Hexagonal TlAs2 from first principles

TlAs2 was derived from TlBi2 (P6/mmm) by replacing Bi by As.

r2SCAN: meta-GGA DFT (VASP), gave the structure
PBEsol: plane-wave DFT (GPAW), relaxed for itself
MACE-MPA-0: machine-learned potential, relaxed for itself

Computing times, on virtual CPUs of a shared Intel Xeon server
Method | k-points | One run
r2SCAN (VASP) | 7×7×11 | not given
r2SCAN (GPAW) | 7×7×11 | 2.2 min on 2 CPUs
PBEsol (GPAW) | 7×7×11 | 40 s on 2 CPUs
TPSS (VASP) | 7×7×11 | not given
MACE-MPA-0 | n/a | under 1 s on 1 CPU
One run is the wall time to compute the 3-atom cell from scratch, at fixed geometry with those k-points, plus any analysis of its bands, orbitals and charges, which differs between methods.

A machine-learned potential finds that this structure, once disturbed, distorts and gains at least 243 meV per atom. The Fermi velocity is from interpolated bands, which at times puts it 10 to 20% too low. The density of states is a broadened average over interpolated bands, and can be 20% or more from the value at the Fermi level itself.

data_TlAs2
_symmetry_space_group_name_H-M 'P6/mmm'
_symmetry_Int_Tables_number 191
_cell_length_a 5.047
_cell_length_b 5.047
_cell_length_c 3.139
_cell_angle_alpha 90
_cell_angle_beta 90
_cell_angle_gamma 120
loop_
_atom_site_label
_atom_site_fract_x
_atom_site_fract_y
_atom_site_fract_z
Tl1 0 0 0
As1 0.3333 0.6667 0.5

Property | r2SCAN | PBEsol | MACE-MPA-0
Formation energy (eV/atom) | 0.339 | 0.253 | 0.265
Volume per atom (Å³) | 23.08 | 21.93 | 23.62
Density of states at E_F (states/eV per atom) | 0.43 | 0.44 | n/a
Highest phonon at Γ (cm⁻¹) | n/a | n/a | 83
Mean Fermi velocity (10⁵ m/s) | 10.1 | 10.3 | n/a

It has no band gap in r2SCAN, and the states at the Fermi level are mainly As p.

At 0 K, local-orbital LDA in the program CP2K finds it unstable against strain. In r2SCAN it is unstable against its elements.